Relaxed structures: Ta2WCN2

In Ta2WCN2, a fraction x of the W atoms was replaced by Mo. Every composition used one cell of 12 atoms with 2 of these sites, and the atoms and the lattice relaxed.

Ta2WCN2 (Pm), relaxed in PBEsol (VASP):
{"group": "Pm", "cell": {"a": 2.925, "b": 2.856, "c": 7.722, "beta": 100.91}, "sites": [["C", "1a", 0.2205, 0, 0.441], ["N", "1a", 0.5558, 0, 0.1116], ["N", "1a", 0.89, 0, 0.78], ["Ta", "1b", 0.0009, 0.5, 0.0018], ["Ta", "1b", 0.333, 0.5, 0.6659], ["W", "1b", 0.6665, 0.5, 0.333]]}

Ta2MoCN2 (Pm), relaxed in PBEsol (VASP):
{"group": "Pm", "cell": {"a": 2.925, "b": 2.847, "c": 7.714, "beta": 100.92}, "sites": [["C", "1a", 0.2208, 0, 0.4416], ["Mo", "1b", 0.6666, 0.5, 0.3331], ["N", "1a", 0.5551, 0, 0.1101], ["N", "1a", 0.89, 0, 0.7801], ["Ta", "1b", 0.0015, 0.5, 0.0029], ["Ta", "1b", 0.3327, 0.5, 0.6654]]}
